Relaxed structures: ZnSb2Te

In ZnSb2Te, every Sb atom was replaced by As or Bi. Each began in the structure of ZnSb2Te, and the atoms and the lattice relaxed within its symmetry.

ZnSb2Te (R3m), relaxed in rev-vdW-DF2 (VASP):
{"group": "R3m", "cell": {"a": 4.28, "c": 23.794}, "sites": [["Sb", "3a", 0, 0, 0.1541], ["Sb", "3a", 0, 0, 0.8859], ["Te", "3a", 0, 0, 0.3724], ["Zn", "3a", 0, 0, 0.9998]]}

ZnSb2Te (R3m), relaxed in PBEsol+D3 (GPAW):
{"group": "R3m", "cell": {"a": 4.204, "c": 23.064}, "sites": [["Sb", "3a", 0, 0, 0.1531], ["Sb", "3a", 0, 0, 0.8857], ["Te", "3a", 0, 0, 0.3738], ["Zn", "3a", 0, 0, 0.9996]]}

ZnSb2Te (R3m), relaxed in BEEF-vdW (VASP):
{"group": "R3m", "cell": {"a": 4.334, "c": 24.739}, "sites": [["Sb", "3a", 0, 0, 0.1571], ["Sb", "3a", 0, 0, 0.8864], ["Te", "3a", 0, 0, 0.3691], ["Zn", "3a", 0, 0, 0.9996]]}

ZnSb2Te (R3m), relaxed in HSE06+D3(BJ) (VASP):
{"group": "R3m", "cell": {"a": 4.185, "c": 23.193}, "sites": [["Sb", "3a", 0, 0, 0.1531], ["Sb", "3a", 0, 0, 0.8853], ["Te", "3a", 0, 0, 0.3742], ["Zn", "3a", 0, 0, 0.9996]]}

ZnAs2Te (R3m), relaxed in rev-vdW-DF2 (VASP):
{"group": "R3m", "cell": {"a": 4.04, "c": 21.602}, "sites": [["As", "3a", 0, 0, 0.1208], ["As", "3a", 0, 0, 0.8425], ["Te", "3a", 0, 0, 0.6178], ["Zn", "3a", 0, 0, 0.0066]]}

ZnAs2Te (R3m), relaxed in PBEsol+D3 (GPAW):
{"group": "R3m", "cell": {"a": 3.96, "c": 21.069}, "sites": [["As", "3a", 0, 0, 0.1569], ["As", "3a", 0, 0, 0.879], ["Te", "3a", 0, 0, 0.3833], ["Zn", "3a", 0, 0, 0.993]]}

ZnAs2Te (R3m), relaxed in BEEF-vdW (VASP):
{"group": "R3m", "cell": {"a": 4.095, "c": 22.148}, "sites": [["As", "3a", 0, 0, 0.1204], ["As", "3a", 0, 0, 0.8406], ["Te", "3a", 0, 0, 0.6205], ["Zn", "3a", 0, 0, 0.0063]]}

ZnAs2Te (R3m), relaxed in HSE06+D3(BJ) (VASP):
{"group": "R3m", "cell": {"a": 3.939, "c": 21.18}, "sites": [["As", "3a", 0, 0, 0.1569], ["As", "3a", 0, 0, 0.8785], ["Te", "3a", 0, 0, 0.3839], ["Zn", "3a", 0, 0, 0.9929]]}

ZnBi2Te (R3m), relaxed in rev-vdW-DF2 (VASP):
{"group": "R3m", "cell": {"a": 4.39, "c": 24.495}, "sites": [["Bi", "3a", 0, 0, 0.1127], ["Bi", "3a", 0, 0, 0.8474], ["Te", "3a", 0, 0, 0.6306], ["Zn", "3a", 0, 0, 0.9971]]}

ZnBi2Te (R3m), relaxed in PBEsol+D3 (GPAW):
{"group": "R3m", "cell": {"a": 4.317, "c": 23.748}, "sites": [["Bi", "3a", 0, 0, 0.1125], ["Bi", "3a", 0, 0, 0.8485], ["Te", "3a", 0, 0, 0.6297], ["Zn", "3a", 0, 0, 0.9972]]}

ZnBi2Te (R3m), relaxed in BEEF-vdW (VASP):
{"group": "R3m", "cell": {"a": 4.451, "c": 25.693}, "sites": [["Bi", "3a", 0, 0, 0.1556], ["Bi", "3a", 0, 0, 0.8878], ["Te", "3a", 0, 0, 0.3661], ["Zn", "3a", 0, 0, 0.0027]]}

ZnBi2Te (R3m), relaxed in HSE06+D3(BJ) (VASP):
{"group": "R3m", "cell": {"a": 4.29, "c": 23.852}, "sites": [["Bi", "3a", 0, 0, 0.1514], ["Bi", "3a", 0, 0, 0.8871], ["Te", "3a", 0, 0, 0.3711], ["Zn", "3a", 0, 0, 0.0025]]}

ZnBi2Te (R3m), held on the lattice of ZnSb2Te, relaxed in rev-vdW-DF2 (VASP):
{"group": "R3m", "cell": {"a": 4.28, "c": 23.795}, "sites": [["Bi", "3a", 0, 0, 0.1124], ["Bi", "3a", 0, 0, 0.8498], ["Te", "3a", 0, 0, 0.6278], ["Zn", "3a", 0, 0, 0.9978]]}

ZnBi2Te (R3m), held on the lattice of ZnSb2Te, relaxed in PBEsol+D3 (GPAW):
{"group": "R3m", "cell": {"a": 4.204, "c": 23.06}, "sites": [["Bi", "3a", 0, 0, 0.149], ["Bi", "3a", 0, 0, 0.8877], ["Te", "3a", 0, 0, 0.3733], ["Zn", "3a", 0, 0, 0.0022]]}

ZnBi2Te (R3m), held on the lattice of ZnSb2Te, relaxed in BEEF-vdW (VASP):
{"group": "R3m", "cell": {"a": 4.334, "c": 24.739}, "sites": [["Bi", "3a", 0, 0, 0.1522], ["Bi", "3a", 0, 0, 0.8878], ["Te", "3a", 0, 0, 0.37], ["Zn", "3a", 0, 0, 0.0022]]}

ZnBi2Te (R3m), held on the lattice of ZnSb2Te, relaxed in HSE06+D3(BJ) (VASP):
{"group": "R3m", "cell": {"a": 4.186, "c": 23.2}, "sites": [["Bi", "3a", 0, 0, 0.1494], ["Bi", "3a", 0, 0, 0.8875], ["Te", "3a", 0, 0, 0.3735], ["Zn", "3a", 0, 0, 0.0019]]}
